Na2SeP (P4/mmm)

This crystal was derived from Na2SeS (C2/m; itself made from NaS by substitution) by replacing S by P.

We optimised the atoms and lattice with plane-wave PBE in VASP, keeping the symmetry. For comparison we relaxed it with the machine-learned potential SevenNet-l3i5.

Computing times, on virtual CPUs of a shared server
Method | k-points | One run
PBE (VASP) | 13×13×13 | 1.8 min on 1 CPU
r2SCAN (VASP) | 13×13×13 | 13 min on 1 CPU
SevenNet-l3i5 | n/a | under 1 s on 1 CPU
One run is the wall time to compute the 4-atom cell from scratch, at fixed geometry with those k-points, plus any analysis of its bands, orbitals and charges, which differs between methods.

A machine-learned potential finds that this structure, once disturbed, distorts and gains at least 226 meV per atom. The density of states is a broadened average over interpolated bands, and can be 20% or more from the value at the Fermi level itself. The formation energy's elemental references include orthorhombic P. The Fermi velocity is from interpolated bands, which at times puts it 10 to 20% too low.

data_Na2SeP
_symmetry_space_group_name_H-M 'P4/mmm'
_symmetry_Int_Tables_number 123
_cell_length_a 3.043
_cell_length_b 3.043
_cell_length_c 8.651
_cell_angle_alpha 90
_cell_angle_beta 90
_cell_angle_gamma 90
loop_
_atom_site_label
_atom_site_fract_x
_atom_site_fract_y
_atom_site_fract_z
Na1 0 0 0.2414
P1 0.5 0.5 0
Se1 0.5 0.5 0.5

Formation energy (eV/atom): PBE gives −0.326, SevenNet-l3i5 gives −0.335
Volume per atom (Å³): PBE gives 20.02, SevenNet-l3i5 gives 20.15
Bulk modulus (GPa): SevenNet-l3i5 gives 51
Density of states at E_F (states/eV per atom): PBE gives 0.30
Mean Fermi velocity (10⁵ m/s): PBE gives 10.2

It has no band gap in PBE, and the states at the Fermi level are mainly Se p and P p.

At 0 K, SevenNet-l3i5 finds it unstable, with imaginary vibration in a supercell of 64 atoms (down to 287i cm⁻¹).